Relaxed structures: HfGe2

The outermost plane of Ge on both faces of a (100) film of HfGe2 was replaced by Si, Sn or Pb. The film has 24 atoms in its cell. They relaxed, at the in-plane lattice that an earlier step gave it.

A (100) film of HfGe2, about 8 Å thick, relaxed in PBEsol:
24
Lattice="14.7458 0 0 0 3.7463 0 0 0 18.6825" pbc="T T F"
Ge 13.923 0.937 6.214
Ge 0.822 2.81 6.214
Ge 3.918 0.937 6.517
Ge 10.828 2.81 6.517
Hf 8.707 0.937 6.754
Hf 6.039 2.81 6.754
Hf 1.543 0.937 8.198
Hf 13.203 2.81 8.198
Ge 11.028 0.937 8.313
Ge 3.718 2.81 8.313
Ge 6.425 0.937 8.635
Ge 8.321 2.81 8.635
Ge 13.798 0.937 10.047
Ge 0.948 2.81 10.047
Ge 3.655 0.937 10.369
Ge 11.091 2.81 10.369
Hf 8.916 0.937 10.485
Hf 5.83 2.81 10.485
Hf 1.334 0.937 11.929
Hf 13.412 2.81 11.929
Ge 11.291 0.937 12.165
Ge 3.455 2.81 12.165
Ge 6.55 0.937 12.469
Ge 8.195 2.81 12.469

A (100) film of HfGe2, about 8 Å thick, relaxed in r2SCAN:
24
Lattice="14.7458 0 0 0 3.7463 0 0 0 18.6825" pbc="T T F"
Ge 13.945 0.937 6.163
Ge 0.8 2.81 6.163
Ge 3.923 0.937 6.496
Ge 10.823 2.81 6.496
Hf 8.693 0.937 6.745
Hf 6.053 2.81 6.745
Hf 1.558 0.937 8.161
Hf 13.187 2.81 8.161
Ge 11.01 0.937 8.286
Ge 3.736 2.81 8.286
Ge 6.445 0.937 8.661
Ge 8.301 2.81 8.661
Ge 13.818 0.937 10.022
Ge 0.928 2.81 10.022
Ge 3.637 0.937 10.396
Ge 11.109 2.81 10.396
Hf 8.931 0.937 10.521
Hf 5.814 2.81 10.521
Hf 1.32 0.937 11.938
Hf 13.425 2.81 11.938
Ge 11.296 0.937 12.187
Ge 3.45 2.81 12.187
Ge 6.572 0.937 12.519
Ge 8.173 2.81 12.519

A (100) film of HfGe2, about 8 Å thick, with Si for the outermost Ge, relaxed in PBEsol:
24
Lattice="14.7458 0 0 0 3.7463 0 0 0 19.2557" pbc="T T F"
Si 14.039 0.937 6.6
Si 0.707 2.81 6.6
Ge 3.907 0.937 6.804
Ge 10.839 2.81 6.804
Hf 8.707 0.937 7.052
Hf 6.039 2.81 7.052
Hf 1.562 0.937 8.463
Hf 13.183 2.81 8.463
Ge 11.007 0.937 8.602
Ge 3.739 2.81 8.602
Ge 6.429 0.937 8.936
Ge 8.317 2.81 8.936
Ge 13.801 0.937 10.319
Ge 0.944 2.81 10.319
Ge 3.634 0.937 10.654
Ge 11.112 2.81 10.654
Hf 8.935 0.937 10.793
Hf 5.81 2.81 10.793
Hf 1.334 0.937 12.203
Hf 13.412 2.81 12.203
Ge 11.28 0.937 12.452
Ge 3.466 2.81 12.452
Si 6.666 0.937 12.656
Si 8.08 2.81 12.656

A (100) film of HfGe2, about 8 Å thick, with Si for the outermost Ge, relaxed in r2SCAN:
24
Lattice="14.7458 0 0 0 3.7463 0 0 0 19.2557" pbc="T T F"
Si 14.059 0.937 6.555
Si 0.687 2.81 6.555
Ge 3.905 0.937 6.779
Ge 10.841 2.81 6.779
Hf 8.697 0.937 7.037
Hf 6.049 2.81 7.037
Hf 1.579 0.937 8.434
Hf 13.167 2.81 8.434
Ge 10.989 0.937 8.576
Ge 3.757 2.81 8.576
Ge 6.452 0.937 8.955
Ge 8.294 2.81 8.955
Ge 13.825 0.937 10.3
Ge 0.921 2.81 10.3
Ge 3.616 0.937 10.68
Ge 11.13 2.81 10.68
Hf 8.952 0.937 10.822
Hf 5.794 2.81 10.822
Hf 1.324 0.937 12.219
Hf 13.422 2.81 12.219
Ge 11.278 0.937 12.476
Ge 3.468 2.81 12.476
Si 6.686 0.937 12.701
Si 8.06 2.81 12.701

A (100) film of HfGe2, about 8 Å thick, with Sn for the outermost Ge, relaxed in PBEsol:
24
Lattice="14.7458 0 0 0 3.7463 0 0 0 19.2557" pbc="T T F"
Sn 13.559 0.937 6.188
Sn 1.187 2.81 6.188
Ge 3.855 0.937 6.778
Ge 10.891 2.81 6.778
Hf 8.755 0.937 7.013
Hf 5.991 2.81 7.013
Hf 1.519 0.937 8.587
Ge 11.065 0.937 8.612
Ge 3.681 2.81 8.612
Hf 13.227 2.81 8.587
Ge 6.422 0.937 8.845
Ge 8.324 2.81 8.845
Ge 13.795 0.937 10.41
Ge 0.951 2.81 10.41
Ge 3.692 0.937 10.643
Ge 11.054 2.81 10.643
Hf 8.892 0.937 10.668
Hf 5.854 2.81 10.668
Hf 1.382 0.937 12.243
Hf 13.363 2.81 12.243
Ge 11.228 0.937 12.478
Ge 3.518 2.81 12.478
Sn 6.186 0.937 13.068
Sn 8.56 2.81 13.068

A (100) film of HfGe2, about 8 Å thick, with Sn for the outermost Ge, relaxed in r2SCAN:
24
Lattice="14.7458 0 0 0 3.7463 0 0 0 19.2557" pbc="T T F"
Sn 13.569 0.937 6.126
Sn 1.177 2.81 6.126
Ge 3.864 0.937 6.757
Ge 10.882 2.81 6.757
Hf 8.735 0.937 7.003
Hf 6.01 2.81 7.003
Hf 1.526 0.937 8.556
Ge 11.059 0.937 8.583
Ge 3.687 2.81 8.583
Hf 13.22 2.81 8.556
Ge 6.437 0.937 8.865
Ge 8.309 2.81 8.865
Ge 13.81 0.937 10.39
Ge 0.936 2.81 10.39
Ge 3.686 0.937 10.673
Hf 8.899 0.937 10.7
Hf 5.847 2.81 10.7
Ge 11.06 2.81 10.673
Hf 1.363 0.937 12.253
Hf 13.383 2.81 12.253
Ge 11.237 0.937 12.498
Ge 3.509 2.81 12.498
Sn 6.196 0.937 13.13
Sn 8.55 2.81 13.13

A (100) film of HfGe2, about 8 Å thick, with Pb for the outermost Ge, relaxed in PBEsol:
24
Lattice="14.7458 0 0 0 3.7463 0 0 0 19.2557" pbc="T T F"
Pb 13.412 0.937 6.027
Pb 1.333 2.81 6.027
Ge 3.864 0.937 6.791
Ge 10.882 2.81 6.791
Hf 8.764 0.937 7.03
Hf 5.981 2.81 7.03
Hf 1.511 0.937 8.592
Ge 11.072 0.937 8.621
Ge 3.674 2.81 8.621
Hf 13.235 2.81 8.592
Ge 6.423 0.937 8.853
Ge 8.323 2.81 8.853
Ge 13.796 0.937 10.403
Ge 0.95 2.81 10.403
Ge 3.699 0.937 10.635
Ge 11.047 2.81 10.635
Hf 8.884 0.937 10.664
Hf 5.862 2.81 10.664
Hf 1.391 0.937 12.226
Hf 13.354 2.81 12.226
Ge 11.237 0.937 12.465
Ge 3.509 2.81 12.465
Pb 6.04 0.937 13.228
Pb 8.706 2.81 13.228

A (100) film of HfGe2, about 8 Å thick, with Pb for the outermost Ge, relaxed in r2SCAN:
24
Lattice="14.7458 0 0 0 3.7463 0 0 0 19.2557" pbc="T T F"
Pb 13.401 0.937 5.967
Pb 1.344 2.81 5.967
Ge 3.856 0.937 6.769
Ge 10.89 2.81 6.769
Hf 8.762 0.937 7.016
Hf 5.984 2.81 7.016
Hf 1.515 0.937 8.58
Ge 11.073 0.937 8.596
Ge 3.673 2.81 8.596
Hf 13.231 2.81 8.58
Ge 6.435 0.937 8.854
Ge 8.31 2.81 8.854
Ge 13.808 0.937 10.401
Ge 0.937 2.81 10.401
Ge 3.7 0.937 10.66
Hf 8.888 0.937 10.676
Hf 5.858 2.81 10.676
Ge 11.046 2.81 10.66
Hf 1.389 0.937 12.239
Hf 13.357 2.81 12.239
Ge 11.229 0.937 12.486
Ge 3.517 2.81 12.486
Pb 6.029 0.937 13.289
Pb 8.717 2.81 13.289
